Relaxed structures: MnIrB2P2

Hydrostatic pressure was applied to MnIrB2P2. The atoms and the lattice relaxed at each pressure.

MnIrB2P2 (P1), at 2 GPa, relaxed in PBEsol (doubtful: the cells may differ in a second way, such as a distortion that only some of them made, so their differences needn't come from the stated change):
6
Lattice="-0.001 -3.3868 0.0023 -4.0265 -0.004 -0.5791 -0.6582 -0.0055 -5.0055" pbc="T T T"
Mn -3.708 -0.01 -5.133
P -1.791 -0.006 -4.324
B -2.973 -1.7 -3.92
Ir -0.995 -1.695 -2.694
B -1.718 -3.389 -1.589
P -3.2 -1.698 -1.589

MnIrB2P2 (P1), at 4 GPa, relaxed in PBEsol (doubtful: the cells may differ in a second way, such as a distortion that only some of them made, so their differences needn't come from the stated change):
6
Lattice="-0.0201 -3.3784 -0.0022 -4.023 -0.0291 -0.5754 -0.6568 -0.0162 -4.9777" pbc="T T T"
Mn -3.709 -0.056 -5.106
P -1.792 -0.023 -4.307
B -2.978 -1.725 -3.892
Ir -1.001 -1.682 -2.683
B -1.731 -3.378 -1.581
P -3.207 -1.725 -1.586

MnIrB2P2 (P1), at 6 GPa, relaxed in PBEsol (doubtful: the cells may differ in a second way, such as a distortion that only some of them made, so their differences needn't come from the stated change):
6
Lattice="-0.0009 -3.3648 0.0022 -4.0167 -0.0034 -0.5708 -0.6523 -0.0055 -4.9623" pbc="T T T"
Mn -3.702 -0.009 -5.087
P -1.786 -0.005 -4.294
B -2.96 -1.689 -3.878
Ir -0.986 -1.684 -2.672
B -1.707 -3.367 -1.565
P -3.193 -1.687 -1.579
